Ta5VSi4 (P4/m)

This crystal was built from Nb3Si2 (P4/mbm) by replacing 83.3% of the Nb by Ta in an ordered pattern, then replacing Nb by V.

Method
r2SCAN: meta-GGA DFT (VASP), gave the structure
PBEsol: plane-wave DFT (VASP), relaxed for itself
PET-OMat-S: machine-learned potential, relaxed for itself
optPBE-vdW: plane-wave DFT (VASP), relaxed for itself

Computing times, on virtual CPUs of a shared Intel Xeon server
Method | k-points | One run
r2SCAN (VASP) | 5×5×9 | not given
PBEsol (VASP) | 5×5×9 | not given
optPBE-vdW (VASP) | 5×5×9 | not given
PET-OMat-S | n/a | under 1 s on 1 CPU
PBEsol+DMFT (w2dynamics) | 10×6×6 | 6.2 min on 8 CPUs
One run is the wall time to compute the 10-atom cell from scratch, at fixed geometry with those k-points, plus any analysis of its bands, orbitals and charges, which differs between methods. DMFT's k-points and times are for primitive cells, which can have fewer atoms, and one run covers its bands and all the iterations of its loop.

optPBE-vdW is a nonlocal van der Waals functional whose exchange was fitted to molecular dimers. The density of states is a broadened average over interpolated bands, and can be 20% or more from the value at the Fermi level itself.

Structure
The crystal is tetragonal (P4/m). Its primitive cell in fractional coordinates:
a, b, c = 6.577, 6.577, 3.526 Å; α, β, γ = 90°, 90°, 90°
Si 0.3654 0.876 0
Si 0.6346 0.124 0
Si 0.124 0.3654 0
Si 0.876 0.6346 0
V 0 0 0
Ta 0.5 0.5 0
Ta 0.1708 0.6717 0.5
Ta 0.8292 0.3283 0.5
Ta 0.3283 0.1708 0.5
Ta 0.6717 0.8292 0.5

Stability
At 0 K, PET-OMat-S finds no imaginary vibration in a supercell of 80 atoms.

Properties
Property | r2SCAN | PBEsol | PET-OMat-S | optPBE-vdW
Formation energy (eV/atom) | −0.584 | −0.599 | −0.555 | n/a
Volume per atom (Å³) | 15.25 | 15.08 | 15.46 | 15.62
Bulk modulus (GPa) | n/a | n/a | 202 | n/a
Density of states at E_F (states/eV per atom) | 0.60 | 0.66 | n/a | 0.67

It has no band gap in r2SCAN, and the states at the Fermi level are mainly Ta d and V d. Dynamical mean-field theory (PBEsol+DMFT in w2dynamics; U = 4.9 eV and J = 0.64 eV on V d) describes the paramagnet at 600 K. Such results depend on U and J. The paramagnet is a Fermi liquid. It has a mass enhancement of 1.2 and no large unscreened d moment.